PdCo2NiSi8 (C2/m)

PdCo2NiSi8 was derived from RuCo2NiSi8 (C2/m; itself made from CoSi2 by substitution) by replacing Ru by Pd.

r2SCAN: meta-GGA DFT (VASP), gave the structure
PBEsol: plane-wave DFT (VASP), relaxed for itself
MACE-MPA-0: machine-learned potential, relaxed for itself

Computing times, on virtual CPUs of a shared Intel Xeon server
Method | k-points | One run
r2SCAN (VASP) | 9×9×5 | 4.3 min on 16 CPUs
PBEsol (VASP) | 9×9×5 | 3.1 min on 4 CPUs
LAK (VASP) | 9×9×5 | 9.9 min on 8 CPUs
MACE-MPA-0 | n/a | under 1 s on 1 CPU
One run is the wall time to compute the 12-atom cell from scratch, at fixed geometry with those k-points, plus any analysis of its bands, orbitals and charges, which differs between methods.

The properties listed below are for a state with no moment on Co or Ni. The density of states is a broadened average over interpolated bands, and can be 20% or more from the value at the Fermi level itself.

data_PdCo2NiSi8
_symmetry_space_group_name_H-M 'C2/m'
_symmetry_Int_Tables_number 12
_cell_length_a 12.732
_cell_length_b 3.797
_cell_length_c 6.68
_cell_angle_alpha 90
_cell_angle_beta 98.88
_cell_angle_gamma 90
loop_
_atom_site_label
_atom_site_fract_x
_atom_site_fract_y
_atom_site_fract_z
Si1 0.3103 0 0.4367
Si2 0.5732 0 0.2065
Si3 0.1978 0 0.0682
Si4 0.0664 0 0.6752
Co1 0.2468 0 0.7452
Ni1 0 0.5 0.5
Pd1 0 0 0

At 0 K, MACE-MPA-0 finds no imaginary vibration at the zone centre.

Property | Method and value
Formation energy (eV/atom) | r2SCAN gives −0.363, PBEsol gives −0.500, MACE-MPA-0 gives −0.384
Volume per atom (Å³) | r2SCAN gives 13.29, PBEsol gives 13.32, MACE-MPA-0 gives 13.83
Bulk modulus (GPa) | MACE-MPA-0 gives 165
Density of states within 0.4 eV of E_F (states/eV per atom) | r2SCAN gives 0.18, PBEsol gives 0.21

It has no band gap in r2SCAN.